Relaxed structures: Cu2S

In Cu2S, every S atom was replaced by O, Se or Te. Each began in the structure of Cu2S, and the atoms and the lattice relaxed within its symmetry.

Cu2O (Cmcm), relaxed in PBE:
{"group": "Cmcm", "cell": {"a": 3.724, "b": 7.421, "c": 5.986}, "sites": [["Cu", "4b", 0, 0.5, 0], ["Cu", "4c", 0, 0.1888, 0.25], ["O", "4c", 0, 0.3482, 0.75]]}

Cu2Se (Cmcm), relaxed in r2SCAN:
{"group": "Cmcm", "cell": {"a": 4.027, "b": 7.465, "c": 7.117}, "sites": [["Cu", "4b", 0, 0.5, 0], ["Cu", "4c", 0, 0.0146, 0.75], ["Se", "4c", 0, 0.3071, 0.25]]}

Cu2Se (Cmcm), relaxed in PBE:
{"group": "Cmcm", "cell": {"a": 4.081, "b": 7.533, "c": 7.231}, "sites": [["Cu", "4b", 0, 0.5, 0], ["Cu", "4c", 0, 0.0149, 0.25], ["Se", "4c", 0, 0.3094, 0.75]]}

Cu2Te (Cmcm), unstable to distortion according to a learned potential, relaxed in r2SCAN:
{"group": "Cmcm", "cell": {"a": 4.183, "b": 8.071, "c": 7.356}, "sites": [["Cu", "4b", 0, 0.5, 0], ["Cu", "4c", 0, 0.019, 0.75], ["Te", "4c", 0, 0.2969, 0.25]]}

Cu2Te (Cmcm), unstable to distortion according to a learned potential, relaxed in PBE:
{"group": "Cmcm", "cell": {"a": 4.23, "b": 8.149, "c": 7.409}, "sites": [["Cu", "4b", 0, 0.5, 0], ["Cu", "4c", 0, 0.0207, 0.75], ["Te", "4c", 0, 0.2965, 0.25]]}

Cu2Se (Cmcm), held on the lattice of Cu2S, relaxed in r2SCAN:
{"group": "Cmcm", "cell": {"a": 3.91, "b": 6.951, "c": 7.155}, "sites": [["Cu", "4b", 0, 0.5, 0], ["Cu", "4c", 0, 0.034, 0.25], ["Se", "4c", 0, 0.2929, 0.75]]}

Cu2Se (Cmcm), held on the lattice of Cu2S, relaxed in PBE:
{"group": "Cmcm", "cell": {"a": 3.951, "b": 7.003, "c": 7.31}, "sites": [["Cu", "4b", 0, 0.5, 0], ["Cu", "4c", 0, 0.0318, 0.75], ["Se", "4c", 0, 0.2966, 0.25]]}
